Crystal record: LuCo7O12 (Immm)

The starting structure is that of CaCu3Mn4O12 (Im-3), with Mn replaced by Co, Cu replaced by Co, and Ca replaced by Lu.

Method
VASP relaxed the atoms and the lattice in PBE+U, with PBE PAW potentials (O, Co, Lu_3), a 520 eV cutoff, Gaussian smearing of 0.05 eV, U = 3.32 eV on Co d and 5×5×5 k-points along the computed cell's own vectors. r2SCAN was run once at that geometry, with no U, from the same starting spins. The spins are collinear and spin–orbit coupling is left out, so no moment has an orbital part. An atom's moment is the part within a sphere round it, so the atoms' moments needn't add up to the cell's. In a test, such moments on V to Ni lay typically 0.2 to 0.4 μB from measured ordered moments. In a test, a search of spin orders like the one below ended with antiparallel spins for three in four known antiferromagnets, and with parallel ones for seven in eight ferromagnets.

Computing times, on virtual CPUs of a shared Intel Xeon server
Method | k-points | Work | Runs | Total CPU time
PBE+U (VASP) | 5×5×5 | 1 cell of 20 atoms, relaxed | 11 | 16 h
r2SCAN (VASP) | 5×5×5 | 1 cell of 20 atoms, fixed geometry | 1 | 62 min
A total includes any relaxation, mostly from another method's geometry, and further runs for band edges, spin states, other properties or references, whose cells and meshes can differ.

The relaxed crystal lies within 0.1 Å of the higher symmetry Im-3. In a test of crystals so near a higher symmetry, about one in twenty had stopped over 1 meV per atom short of its minimum. With the Lu_3 pseudopotential, Lu's bonds to O and F come out up to about 1% shorter than in all-electron runs with the same functional, and volumes up to 4% smaller. The PBE+U formation energy is against the pure elements, each relaxed by the same method but with no U on Co. It includes the fitted corrections of Wang et al. (2021) that the Materials Project uses: −0.687 eV for each O and −1.638 eV for each Co. In a test on known compounds, such values lay typically 0.05 eV per atom from measured enthalpies, and over 0.18 in one case of ten. It doesn't show whether the crystal is stable against other compounds.

Structure
The crystal is orthorhombic (Immm). Its 20-atom cell in fractional coordinates:
a, b, c = 6.184, 6.184, 6.184 Å; α, β, γ = 109.54°, 109.35°, 109.52°
O 0.174 0.8692 0.6952
O 0.174 0.4788 0.3048
O 0.826 0.5212 0.6952
O 0.304 0.1734 0.4774
O 0.8687 0.6952 0.1736
O 0.1313 0.3048 0.8264
O 0.304 0.8266 0.1306
O 0.4784 0.3048 0.1736
O 0.826 0.1308 0.3048
O 0.696 0.1734 0.8694
O 0.696 0.8266 0.5226
O 0.5216 0.6952 0.8264
Co 0.5 0.5 0.5
Co 0 0.5 0
Co 0 0 0.5
Co 0.5 0 0
Co 0.5 0.5 0
Co 0.5 0 0.5
Co 0 0.5 0.5
Lu 0 0 0

Spin moments in μB, in the same order of atoms:
PBE+U: 0.02 0.02 0.02 0.00 −0.02 −0.02 0.00 −0.02 0.02 0.00 0.00 −0.02 −0.01 −0.01 −0.01 −0.01 1.95 1.98 −1.96 0.02
r2SCAN: 0.01 0.01 0.01 0.02 −0.01 −0.01 0.02 −0.01 0.01 0.02 0.02 −0.01 −0.01 −0.01 −0.01 −0.01 1.86 1.91 −1.88 0.02

Results
Net spin moment of the 20-atom cell: PBE+U gives 2.00 μB, r2SCAN gives 2.00 μB
Formation energy: PBE+U gives −1.588 eV/atom
Volume: PBE+U gives 9.10 Å³ per atom

In PBE+U the state given has antiparallel spins that don't cancel, and a gap at the computed k-points. Its spins started with sizes of 0.6 μB on some of the Co. The crystal was first relaxed from a start with parallel spins, and one other pattern of signs was then tried at that geometry. That lay 9 meV per atom of Co below the first state, so it was relaxed in its turn and is the one given. The first had parallel spins, with a net moment of 6.00 μB for this cell. So small a difference leaves the true order open. The relaxation kept the symmetry of the atoms and their starting spins. Any distortions of under 0.02 Å were then averaged out. The crystal started in the space group Im-3 and ended in Immm. That change may belong to this one state at 0 K, and need not be seen in a sample.